Orthorhombic Li2InN from first principles

Li2InN was derived from Ca2InN (Cmcm) by replacing Ca by Li.

How was it computed?
Structure relaxed by PBE in the program VASP. Relaxed separately: the machine-learned potential PET-MAD-S 1.6.

Computing times, on virtual CPUs of a shared server
Method | k-points | One run
PBE (VASP) | 12×9×12 | 2 min on 4 CPUs
PET-MAD-S 1.6 | n/a | under 1 s on 1 CPU
One run is the wall time to compute the 8-atom cell from scratch, at fixed geometry with those k-points, plus any analysis of its bands, orbitals and charges, which differs between methods.

The cell's proportions changed by 45% as it relaxed. A machine-learned potential finds that this structure, once disturbed, distorts and gains at least 32 meV per atom. The density of states is a broadened average over interpolated bands, and can be 20% or more from the value at the Fermi level itself.

Where are the atoms?
The crystal is orthorhombic (Cmcm). Its primitive cell in POSCAR format:
Li2InN
1.0
3.6606 0 0
0 0 3.5984
1.8303 -8.2775 0
N Li In
2 4 2
Direct
0.8299 0.25 0.3401
0.1701 0.75 0.6599
0.2388 0.25 0.5223
0.7612 0.75 0.4777
0.3771 0.25 0.2459
0.6229 0.75 0.7541
0.0755 0.25 0.8491
0.9245 0.75 0.1509

What does the calculation predict?
Formation energy (eV/atom): PBE gives −0.164, PET-MAD-S 1.6 gives −0.273
Volume per atom (Å³): PBE gives 13.63, PET-MAD-S 1.6 gives 12.94
Bulk modulus (GPa): PET-MAD-S 1.6 gives 64
Density of states at E_F (states/eV per atom): PBE gives 0.25

It has no band gap in PBE. Local-orbital LDA in the program SIESTA disagrees on the formation energy, giving −0.457 eV/atom.

What is known of its stability?
At 0 K, PET-MAD-S 1.6 finds it unstable, with imaginary vibration in a supercell of 32 atoms (down to 54i cm⁻¹).